Relaxed structures: FeP4

In FeP4, every Fe atom was replaced by Ru or Os. Each began in the structure of FeP4, and the atoms and the lattice relaxed within its symmetry.

FeP4 (C2221), relaxed in LDA+U (VASP):
{"group": "C222_1", "cell": {"a": 4.945, "b": 10.057, "c": 5.45}, "sites": [["Fe", "4b", 0, 0.1749, 0.75], ["P", "8c", 0.1811, 0.1834, 0.1314], ["P", "8c", 0.2132, 0.4807, 0.1997]]}

FeP4 (C2221), relaxed in OFR2 (VASP):
{"group": "C222_1", "cell": {"a": 4.987, "b": 10.192, "c": 5.517}, "sites": [["Fe", "4b", 0, 0.1743, 0.75], ["P", "8c", 0.1802, 0.1831, 0.1325], ["P", "8c", 0.2118, 0.4811, 0.1979]]}

FeP4 (C2221), relaxed in LAK (VASP):
{"group": "C222_1", "cell": {"a": 5.028, "b": 10.335, "c": 5.604}, "sites": [["Fe", "4b", 0, 0.1719, 0.75], ["P", "8c", 0.1793, 0.1798, 0.1395], ["P", "8c", 0.2094, 0.4835, 0.1959]]}

FeP4 (C2221), relaxed in LDA (SIESTA):
{"group": "C222_1", "cell": {"a": 4.955, "b": 10.075, "c": 5.453}, "sites": [["Fe", "4b", 0, 0.1754, 0.75], ["P", "8c", 0.1806, 0.1844, 0.1292], ["P", "8c", 0.2134, 0.4805, 0.1993]]}

RuP4 (C2221), relaxed in LDA+U (VASP):
{"group": "C222_1", "cell": {"a": 5.102, "b": 10.516, "c": 5.639}, "sites": [["P", "8c", 0.1776, 0.1808, 0.1398], ["P", "8c", 0.2046, 0.4884, 0.1958], ["Ru", "4b", 0, 0.1705, 0.75]]}

RuP4 (C2221), relaxed in OFR2 (VASP):
{"group": "C222_1", "cell": {"a": 5.131, "b": 10.603, "c": 5.685}, "sites": [["P", "8c", 0.1774, 0.1803, 0.141], ["P", "8c", 0.2041, 0.488, 0.195], ["Ru", "4b", 0, 0.1701, 0.75]]}

RuP4 (C2221), relaxed in LAK (VASP):
{"group": "C222_1", "cell": {"a": 5.166, "b": 10.733, "c": 5.754}, "sites": [["P", "8c", 0.1768, 0.1774, 0.1466], ["P", "8c", 0.2025, 0.4892, 0.1933], ["Ru", "4b", 0, 0.1679, 0.75]]}

OsP4 (C2221), relaxed in LDA+U (VASP):
{"group": "C222_1", "cell": {"a": 5.104, "b": 10.591, "c": 5.677}, "sites": [["Os", "4b", 0, 0.1702, 0.75], ["P", "8c", 0.1765, 0.1815, 0.1393], ["P", "8c", 0.2036, 0.4893, 0.194]]}

OsP4 (C2221), relaxed in OFR2 (VASP):
{"group": "C222_1", "cell": {"a": 5.129, "b": 10.665, "c": 5.714}, "sites": [["Os", "4b", 0, 0.1701, 0.75], ["P", "8c", 0.1763, 0.1812, 0.1399], ["P", "8c", 0.2033, 0.4887, 0.1934]]}

OsP4 (C2221), relaxed in LAK (VASP):
{"group": "C222_1", "cell": {"a": 5.143, "b": 10.728, "c": 5.749}, "sites": [["Os", "4b", 0, 0.1686, 0.75], ["P", "8c", 0.1757, 0.1793, 0.1432], ["P", "8c", 0.2027, 0.489, 0.1921]]}

OsP4 (C2221), relaxed in LDA (SIESTA):
{"group": "C222_1", "cell": {"a": 5.11, "b": 10.574, "c": 5.672}, "sites": [["Os", "4b", 0, 0.1703, 0.75], ["P", "8c", 0.1768, 0.1817, 0.1389], ["P", "8c", 0.204, 0.489, 0.1941]]}

OsP4 (C2221), held on the lattice of FeP4, relaxed in HSE06 (our DFT code):
{"group": "C222_1", "cell": {"a": 4.973, "b": 10.167, "c": 5.51}, "sites": [["Os", "4b", 0, 0.1701, 0.75], ["P", "8c", 0.1768, 0.1804, 0.1397], ["P", "8c", 0.2021, 0.4906, 0.1941]]}

OsP4 (C2221), held on the lattice of FeP4, relaxed in PBEsol (our DFT code):
{"group": "C222_1", "cell": {"a": 4.965, "b": 10.111, "c": 5.471}, "sites": [["Os", "4b", 0, 0.1704, 0.75], ["P", "8c", 0.177, 0.1813, 0.1383], ["P", "8c", 0.2022, 0.4911, 0.1952]]}

OsP4 (C2221), held on the lattice of FeP4, relaxed in r2SCAN (our DFT code):
{"group": "C222_1", "cell": {"a": 4.988, "b": 10.206, "c": 5.53}, "sites": [["Os", "4b", 0, 0.1701, 0.75], ["P", "8c", 0.1768, 0.1804, 0.1398], ["P", "8c", 0.2016, 0.4902, 0.1938]]}

OsP4 (C2221), held on the lattice of FeP4, relaxed in LDA+U (VASP):
{"group": "C222_1", "cell": {"a": 4.945, "b": 10.058, "c": 5.45}, "sites": [["Os", "4b", 0, 0.1703, 0.75], ["P", "8c", 0.1768, 0.1812, 0.1387], ["P", "8c", 0.2013, 0.4916, 0.1948]]}

OsP4 (C2221), held on the lattice of FeP4, relaxed in OFR2 (VASP):
{"group": "C222_1", "cell": {"a": 4.987, "b": 10.194, "c": 5.517}, "sites": [["Os", "4b", 0, 0.1703, 0.75], ["P", "8c", 0.1768, 0.1808, 0.1394], ["P", "8c", 0.2014, 0.4906, 0.1941]]}

OsP4 (C2221), held on the lattice of FeP4, relaxed in LAK (VASP):
{"group": "C222_1", "cell": {"a": 5.028, "b": 10.335, "c": 5.605}, "sites": [["Os", "4b", 0, 0.1694, 0.75], ["P", "8c", 0.1762, 0.1796, 0.1418], ["P", "8c", 0.2014, 0.4904, 0.1925]]}
